Relaxed structures: PdAu12Ag3

One point defect at a time was put into PdAu12Ag3: Au-on-Ag antisite (site 2 of 2); Ag-on-Au antisite (site 4 of 5). The perfect cell has 32 atoms. Its lattice was held, and the atoms relaxed.

A neutral Au-on-Ag antisite (site 2 of 2) in PdAu12Ag3 (P4/mmm), 32-atom cell, relaxed in r2SCAN:
{"group": "I4mm", "cell": {"a": 5.82, "c": 32.652}, "sites": [["Ag", "2a", 0, 0, 0.1238], ["Ag", "2a", 0, 0, 0.2502], ["Ag", "2a", 0, 0, 0.3762], ["Ag", "2a", 0, 0, 0.624], ["Ag", "2a", 0, 0, 0.7497], ["Au", "2a", 0, 0, 0.8762], ["Au", "4b", 0, 0.5, 0.0001], ["Au", "4b", 0, 0.5, 0.1241], ["Au", "4b", 0, 0.5, 0.2499], ["Au", "4b", 0, 0.5, 0.3758], ["Au", "8c", 0.2497, 0.2497, 0.4389], ["Au", "8c", 0.2497, 0.2497, 0.3129], ["Au", "8c", 0.2497, 0.2497, 0.5613], ["Au", "8c", 0.2498, 0.2498, 0.187], ["Pd", "2a", 0, 0, 0.0003], ["Pd", "2a", 0, 0, 0.4996]]}

A neutral Au-on-Ag antisite (site 2 of 2) in PdAu12Ag3 (P4/mmm), 32-atom cell, relaxed in PBEsol:
{"group": "I4mm", "cell": {"a": 5.772, "c": 32.181}, "sites": [["Ag", "2a", 0, 0, 0.124], ["Ag", "2a", 0, 0, 0.2501], ["Ag", "2a", 0, 0, 0.376], ["Ag", "2a", 0, 0, 0.6241], ["Ag", "2a", 0, 0, 0.7498], ["Au", "2a", 0, 0, 0.8761], ["Au", "4b", 0, 0.5, 0.0001], ["Au", "4b", 0, 0.5, 0.1242], ["Au", "4b", 0, 0.5, 0.2499], ["Au", "4b", 0, 0.5, 0.3757], ["Au", "8c", 0.2497, 0.2497, 0.4388], ["Au", "8c", 0.2497, 0.2497, 0.3128], ["Au", "8c", 0.2498, 0.2498, 0.5614], ["Au", "8c", 0.2498, 0.2498, 0.187], ["Pd", "2a", 0, 0, 0.0003], ["Pd", "2a", 0, 0, 0.4998]]}

A neutral Ag-on-Au antisite (site 4 of 5) in PdAu12Ag3 (P4/mmm), 32-atom cell, relaxed in r2SCAN:
32
Lattice="-4.1155 4.1155 0 4.1155 4.1155 0 0 -4.1155 -16.3259" pbc="T T T"
Au -2.056 -2.058 -16.319
Au 2.056 -2.058 -16.319
Ag 0 -2.058 -14.327
Au -2.058 0 -14.328
Au 2.058 0 -14.328
Au 0 2.058 -14.323
Ag 0 -0.001 -12.283
Au -2.058 2.058 -12.276
Au 2.058 2.058 -12.276
Ag 0 4.116 -12.283
Au 0 -2.058 -10.234
Au -2.058 0 -10.223
Au 2.058 0 -10.223
Au 0 2.058 -10.205
Ag 0 -0.003 -8.165
Au -2.061 2.058 -8.163
Au 2.061 2.058 -8.163
Ag 0 4.119 -8.165
Au 0 2.058 -6.11
Au -2.058 4.116 -6.106
Au 2.058 4.116 -6.106
Au 0 6.173 -6.102
Au -2.054 2.058 -4.054
Au 2.054 2.058 -4.054
Ag 0 0.003 -4.044
Ag 0 4.112 -4.044
Au 0 2.058 -1.988
Au -2.058 4.116 -1.994
Au 2.058 4.116 -1.994
Au 0 6.173 -2.016
Pd 0 4.12 0
Pd 0 8.226 0

A neutral Ag-on-Au antisite (site 4 of 5) in PdAu12Ag3 (P4/mmm), 32-atom cell, relaxed in PBEsol:
32
Lattice="-4.0815 4.0815 0 4.0815 4.0815 0 0 -4.0815 -16.0905" pbc="T T T"
Au -2.038 -2.041 -16.084
Au 2.038 -2.041 -16.084
Ag 0 -2.041 -14.115
Au -2.041 0 -14.116
Au 2.041 0 -14.116
Au 0 2.041 -14.115
Ag 0 -0.002 -12.104
Au -2.04 2.041 -12.096
Au 2.04 2.041 -12.096
Ag 0 4.083 -12.104
Au 0 -2.041 -10.082
Au -2.041 0 -10.075
Au 2.041 0 -10.075
Au 0 2.041 -10.06
Ag 0 -0.003 -8.047
Au -2.044 2.041 -8.046
Au 2.044 2.041 -8.046
Ag 0 4.084 -8.047
Au 0 2.041 -6.023
Au -2.041 4.081 -6.021
Au 2.041 4.081 -6.021
Au 0 6.122 -6.016
Ag 0 0.002 -3.989
Au -2.038 2.041 -3.998
Au 2.038 2.041 -3.998
Ag 0 4.079 -3.989
Au 0 2.041 -1.963
Au -2.041 4.081 -1.971
Au 2.041 4.081 -1.971
Au 0 6.122 -1.984
Pd 0 4.085 0.001
Pd 0 8.159 0.001
